Crystal record: KLaSn2S6 (P4/mmm)

KLaSn2S6 was derived from RbLaTi2S6 (P4/mmm; itself made from BaTiO3 by substitution) by replacing Ti by Sn, then replacing Rb by K.

PBEsol: plane-wave DFT (VASP), gave the structure
PET-OMat-S: machine-learned potential, relaxed for itself

Computing times, on virtual CPUs of a shared server
Method | k-points | One run
PBEsol (VASP) | 7×7×4 | 2.2 min on 2 CPUs
PET-OMat-S | n/a | under 1 s on 1 CPU
One run is the wall time to compute the 10-atom cell from scratch, at fixed geometry with those k-points, plus any analysis of its bands, orbitals and charges, which differs between methods.

A machine-learned potential finds that this structure, once disturbed, distorts and gains at least 66 meV per atom. The density of states is a broadened average over interpolated bands, and can be 20% or more from the value at the Fermi level itself. The formation energy's elemental references include the S8 molecule. The k-mesh alone can make changes of about 3% in the density of states, so its trend here is hardly resolved.

The crystal is tetragonal (P4/mmm). Its primitive cell in extended XYZ format, in Å:
10
Lattice="4.8924 0 0 0 4.8924 0 0 0 10.2269" pbc="T T T"
S 0 0 0
S 2.446 0 8.312
S 0 2.446 8.312
S 0 0 5.113
S 2.446 0 1.915
S 0 2.446 1.915
Sn 0 0 7.606
Sn 0 0 2.621
K 2.446 2.446 5.113
La 2.446 2.446 0

Formation energy (eV/atom): PBEsol gives −0.889, PET-OMat-S gives −0.832
Volume per atom (Å³): PBEsol gives 24.48, PET-OMat-S gives 25.49
Bulk modulus (GPa): PET-OMat-S gives 53
Density of states at E_F (states/eV per atom): PBEsol gives 0.18

It has no band gap in PBEsol, and the states at the Fermi level are mainly S p.

At 0 K, PET-OMat-S finds it unstable, with imaginary vibration at the zone centre (down to 81i cm⁻¹).